Crystal record: InBAl4N6 (Cm)

InBAl4N6 was modelled from InGaAl4N6 (Cm; itself made from AlN by substitution) by replacing Ga by B.

We optimised the atoms and lattice with plane-wave PBEsol in VASP, keeping the symmetry. For comparison we relaxed it with the machine-learned potential MACE-MPA-0.

Computing times, on virtual CPUs of a shared server
Method | k-points | One run
PBEsol (VASP) | 9×9×4 | 4.2 min on 2 CPUs
MACE-MPA-0 | n/a | under 1 s on 1 CPU
One run is the wall time to compute the 12-atom cell from scratch, at fixed geometry with those k-points, plus any analysis of its bands, orbitals and charges, which differs between methods.

A machine-learned potential finds that this structure, once disturbed, distorts and gains at least 40 meV per atom.

data_InBAl4N6
_symmetry_space_group_name_H-M 'Cm'
_symmetry_Int_Tables_number 8
_cell_length_a 11.52
_cell_length_b 3.082
_cell_length_c 7.239
_cell_angle_alpha 90
_cell_angle_beta 104.56
_cell_angle_gamma 90
loop_
_atom_site_label
_atom_site_fract_x
_atom_site_fract_y
_atom_site_fract_z
N1 0.2594 0 0.4111
N2 0.9888 0 0.3372
N3 0.9311 0 0.7042
N4 0.6626 0 0.7152
N5 0.6157 0 0.0651
N6 0.2884 0 0.017
Al1 0.3845 0 0.28
Al2 0.7771 0 0.5614
Al3 0.066 0 0.6144
Al4 0.1204 0 0.2144
B1 0.709 0 0.9438
In1 0.4369 0 0.8963

Al has 4 N at 1.81 to 1.98 Å; In has 4 N at 2.07 to 2.11 Å; B has 4 N at 1.55 to 1.80 Å.

At 0 K, MACE-MPA-0 finds it unstable, with imaginary vibration at the zone centre (down to 352i cm⁻¹).

Property | PBEsol | MACE-MPA-0
Band gap (eV) | 2.36 | n/a
Formation energy (eV/atom) | −1.039 | −0.958
Volume per atom (Å³) | 10.36 | 10.60
Harmonic-mean electron mass (m_e) | 0.334 | n/a

In PBEsol the gap is direct; the valence edge is mainly N p.